Relaxed structures: Ge3Si2

One point defect at a time was put into Ge3Si2: Si vacancy (site 2 of 4); Si vacancy (site 3 of 4). The perfect cell has 30 atoms. Its lattice was held, and the atoms relaxed.

Ge3Si2 (Cm), relaxed in PBEsol (GPAW):
{"group": "Cm", "cell": {"a": 6.838, "b": 3.948, "c": 16.27, "beta": 98.05}, "sites": [["Ge", "2a", 0.0015, 0, 0.0045], ["Ge", "2a", 0.0998, 0.5, 0.7994], ["Ge", "2a", 0.1506, 0.5, 0.9516], ["Ge", "2a", 0.2488, 0, 0.7466], ["Ge", "2a", 0.3496, 0.5, 0.5482], ["Ge", "2a", 0.4499, 0, 0.3495], ["Si", "2a", 0.0513, 0, 0.1539], ["Si", "2a", 0.1993, 0, 0.5976], ["Si", "2a", 0.2996, 0.5, 0.3989], ["Si", "2a", 0.3998, 0, 0.1997]]}

A neutral Si vacancy (site 2 of 4) in Ge3Si2 (Cm), 30-atom cell, relaxed in PBEsol (GPAW):
29
Lattice="-5.9218 -3.4189 0 -5.9218 3.4189 0 1.9739 -1.1396 -16.1092" pbc="T T T"
Ge -9.866 -1.128 -15.981
Ge -5.93 -1.148 -15.981
Ge -1.963 -1.146 -16.001
Si -9.872 -1.124 -13.532
Si -5.936 -1.145 -13.532
Si -1.968 -1.143 -13.549
Si -3.949 -2.242 -12.77
Si -5.899 1.127 -12.776
Si -2.007 1.122 -12.77
Ge -3.946 -1.988 -10.298
Ge -5.696 1.009 -10.308
Ge -2.225 0.992 -10.298
Si -5.922 -3.412 -9.756
Si -7.902 -0.003 -9.756
Ge -3.943 -0.003 -7.599
Ge -5.921 -3.418 -7.345
Ge -7.896 -0.001 -7.345
Si -5.887 -1.118 -6.609
Si -2.002 -1.124 -6.603
Si -3.949 2.238 -6.609
Ge -5.889 -1.12 -4.164
Ge -1.993 -1.129 -4.163
Ge -3.948 2.241 -4.164
Ge -7.876 -2.273 -3.273
Ge -3.943 -2.3 -3.273
Ge -5.931 1.145 -3.251
Ge -7.886 -2.275 -0.785
Ge -3.947 -2.29 -0.785
Ge -5.926 1.142 -0.758

A neutral Si vacancy (site 3 of 4) in Ge3Si2 (Cm), 30-atom cell, relaxed in PBEsol (GPAW):
29
Lattice="-5.9218 -3.4189 0 -5.9218 3.4189 0 1.9739 -1.1396 -16.1092" pbc="T T T"
Ge -5.938 -1.095 -15.853
Ge -1.972 -1.145 -15.855
Ge -3.998 2.265 -15.853
Si -5.936 -1.127 -13.401
Si -1.99 -1.134 -13.408
Si -3.969 2.279 -13.401
Si -3.964 -2.276 -12.726
Si -1.988 1.145 -12.726
Ge -5.943 1.148 -12.389
Ge -7.904 -2.269 -10.303
Ge -3.965 -2.283 -10.303
Si -0.021 -0.332 -9.786
Si -7.623 0.178 -9.786
Si -4.223 0.154 -9.774
Ge -7.874 0.027 -7.326
Ge -3.992 0.022 -7.318
Ge -0.016 -0.039 -7.326
Si -5.936 -1.152 -6.489
Si -9.869 -1.127 -6.489
Si -1.998 -1.13 -6.472
Ge -9.875 -1.124 -4.048
Ge -5.941 -1.149 -4.048
Ge -2.003 -1.127 -4.027
Ge -5.934 1.142 -3.161
Ge -7.913 -2.264 -3.126
Ge -3.973 -2.278 -3.126
Ge -5.929 1.14 -0.663
Ge -7.917 -2.253 -0.636
Ge -3.985 -2.28 -0.636
